Relaxed structures: CsRbHCl

Films of CsRbHCl with (11-20) faces were cut to different thicknesses. Each has the bulk's composition, and bare surfaces. The in-plane lattice was held at the bulk's, and all atoms relaxed.

CsRbHCl (R3m), relaxed in PBEsol+D3(BJ) (SIESTA):
{"group": "R3m", "cell": {"a": 4.435, "c": 22.154}, "sites": [["Cl", "3a", 0, 0, 0.2377], ["Cs", "3a", 0, 0, 0.0014], ["H", "3a", 0, 0, 0.747], ["Rb", "3a", 0, 0, 0.484]]}

The (11-20) surface of CsRbHCl (R3m), 4.5 Å film, relaxed in HSE06 (VASP):
8
Lattice="8.0875 -0.0077 0 -2.6399 7.5667 0 0 0 15.2674" pbc="T T F"
Cl 3.85 5.73 6.397
Cs 6.761 3.569 6.474
Rb 3.715 0.052 6.803
H 1.288 1.755 7.126
H -0.031 5.538 8.142
Rb 2.395 3.835 8.464
Cs 5.441 7.352 8.794
Cl 5.169 1.947 8.87

The (11-20) surface of CsRbHCl (R3m), 4.5 Å film, relaxed in PBEsol (VASP):
8
Lattice="7.9482 0 0 -2.5874 7.4162 0 0 0 15.2674" pbc="T T F"
Cl 3.798 5.615 6.416
Cs 6.643 3.501 6.481
Rb 3.654 0.06 6.79
H 1.261 1.727 7.132
H -0.032 5.435 8.135
Rb 2.36 3.768 8.477
Cs 5.35 7.209 8.786
Cl 5.091 1.907 8.852

The (11-20) surface of CsRbHCl (R3m), 4.5 Å film, relaxed in r2SCAN (VASP):
8
Lattice="8.0638 0.0027 0 -2.6225 7.517 0 0 0 15.2674" pbc="T T F"
Cs 6.742 3.552 6.444
Cl 3.842 5.7 6.398
Rb 3.71 0.059 6.777
H 1.289 1.747 7.101
H -0.023 5.506 8.166
Rb 2.398 3.817 8.49
Cs 5.431 7.31 8.824
Cl 5.153 1.942 8.87

The (11-20) surface of CsRbHCl (R3m), 4.5 Å film, relaxed in PBEsol+D3(BJ) (SIESTA):
8
Lattice="7.8198 0.0169 0 -2.5298 7.2513 0 0 0 15.2674" pbc="T T F"
Cl 3.759 5.503 6.382
Cs 6.558 3.401 6.45
Rb 3.58 0.097 6.753
H 1.234 1.7 7.137
H -0.031 5.326 8.131
Rb 2.315 3.723 8.514
Cs 5.293 7.027 8.817
Cl 5.024 1.877 8.885

The (11-20) surface of CsRbHCl (R3m), 6.8 Å film, relaxed in HSE06 (VASP):
12
Lattice="8.0875 -0.0077 0 -2.6399 7.5667 0 0 0 17.5349" pbc="T T F"
Cl 3.681 5.641 6.341
Cs -1.14 3.673 6.437
Rb 3.649 0.016 6.69
H 1.322 1.789 6.828
Cl 5.236 1.92 8.767
Rb 2.473 3.747 8.767
H -0.049 5.61 8.767
Cs 5.346 7.385 8.767
H 1.322 1.789 10.707
Rb 3.649 0.016 10.845
Cs -1.14 3.673 11.098
Cl 3.681 5.641 11.194

The (11-20) surface of CsRbHCl (R3m), 6.8 Å film, relaxed in PBEsol (VASP):
12
Lattice="7.9482 0 0 -2.5874 7.4162 0 0 0 17.5349" pbc="T T F"
Cl 3.646 5.508 6.376
Cs -1.14 3.628 6.48
Rb 3.595 0.015 6.713
H 1.29 1.758 6.865
Cl 5.149 1.889 8.767
Rb 2.423 3.678 8.767
H -0.032 5.507 8.767
Cs 5.261 7.234 8.767
H 1.29 1.758 10.67
Rb 3.595 0.015 10.822
Cs -1.14 3.628 11.055
Cl 3.646 5.508 11.159

The (11-20) surface of CsRbHCl (R3m), 6.8 Å film, relaxed in r2SCAN (VASP):
12
Lattice="8.0638 0.0027 0 -2.6225 7.517 0 0 0 17.5349" pbc="T T F"
Cs -1.167 3.695 6.43
Cl 3.693 5.573 6.35
Rb 3.658 0.014 6.686
H 1.317 1.774 6.813
Cl 5.217 1.922 8.767
Rb 2.451 3.718 8.767
H -0.016 5.591 8.767
Cs 5.344 7.342 8.767
H 1.317 1.774 10.721
Rb 3.658 0.014 10.849
Cs -1.167 3.695 11.105
Cl 3.693 5.573 11.185

The (11-20) surface of CsRbHCl (R3m), 6.8 Å film, relaxed in PBEsol+D3(BJ) (SIESTA):
12
Lattice="7.8198 0.0169 0 -2.5298 7.2513 0 0 0 17.5349" pbc="T T F"
Cl 3.617 5.362 6.34
Cs -1.104 3.564 6.459
Rb 3.528 0.041 6.701
H 1.252 1.715 6.851
Cl 5.081 1.881 8.767
Rb 2.364 3.614 8.767
H -0.001 5.404 8.767
Cs 5.192 7.059 8.767
H 1.252 1.715 10.684
Rb 3.528 0.041 10.834
Cs -1.104 3.564 11.076
Cl 3.617 5.362 11.195

The (11-20) surface of CsRbHCl (R3m), 9.1 Å film, relaxed in HSE06 (VASP):
16
Lattice="8.0875 -0.0077 0 -2.6399 7.5667 0 0 0 19.8023" pbc="T T F"
Cl 3.826 5.696 6.29
Cs 6.802 3.627 6.357
Rb 1.011 7.514 6.631
H 1.335 1.846 6.874
H -0.071 5.536 8.386
Rb 2.468 3.829 8.547
Cl 5.142 1.833 8.679
Cs 5.438 7.465 8.694
Cs 6.758 3.682 11.109
Cl 3.822 5.616 11.123
Rb 3.788 0.045 11.255
H 1.248 1.753 11.417
H 0.015 5.629 12.928
Rb 2.331 3.731 13.171
Cs 5.482 7.41 13.445
Cl 5.146 1.912 13.513

The (11-20) surface of CsRbHCl (R3m), 9.1 Å film, relaxed in PBEsol (VASP):
16
Lattice="7.9482 0 0 -2.5874 7.4162 0 0 0 19.8023" pbc="T T F"
Cs 6.678 3.574 6.421
Cl 3.778 5.58 6.378
Rb 1 7.36 6.663
H 1.309 1.814 6.911
H -0.06 5.439 8.445
Rb 2.42 3.746 8.605
Cl 5.056 1.795 8.69
Cs 5.357 7.332 8.737
Cs 6.651 3.623 11.065
Cl 3.762 5.503 11.112
Rb 3.713 0.038 11.197
H 1.233 1.731 11.358
H 0.015 5.522 12.892
Rb 2.294 3.652 13.14
Cl 5.072 1.872 13.425
Cs 5.384 7.282 13.381

The (11-20) surface of CsRbHCl (R3m), 9.1 Å film, relaxed in r2SCAN (VASP):
16
Lattice="8.0638 0.0027 0 -2.6225 7.517 0 0 0 19.8023" pbc="T T F"
Cl 3.819 5.654 6.345
Cs 6.773 3.634 6.364
Rb 1.023 7.454 6.624
H 1.335 1.837 6.841
H -0.045 5.522 8.463
Rb 2.454 3.783 8.609
Cl 5.12 1.82 8.679
Cs 5.442 7.446 8.734
Cs 6.753 3.687 11.068
Cl 3.809 5.578 11.123
Rb 3.765 0.024 11.193
H 1.266 1.763 11.339
H 0.024 5.596 12.961
Rb 2.334 3.695 13.178
Cs 5.462 7.393 13.439
Cl 5.13 1.896 13.457

The (11-20) surface of CsRbHCl (R3m), 9.1 Å film, relaxed in PBEsol+D3(BJ) (SIESTA):
16
Lattice="7.8198 0.0169 0 -2.5298 7.2513 0 0 0 19.8023" pbc="T T F"
Cs 6.591 3.494 6.422
Cl 3.748 5.477 6.385
Rb 0.971 7.204 6.653
H 1.286 1.785 6.893
H -0.047 5.322 8.476
Rb 2.37 3.677 8.637
Cl 4.973 1.757 8.699
Cs 5.311 7.189 8.773
Cs 6.576 3.563 11.03
Cl 3.709 5.383 11.103
Rb 3.634 0.052 11.165
H 1.218 1.697 11.326
H 0.021 5.411 12.909
Rb 2.236 3.578 13.149
Cl 5.012 1.851 13.418
Cs 5.326 7.12 13.38
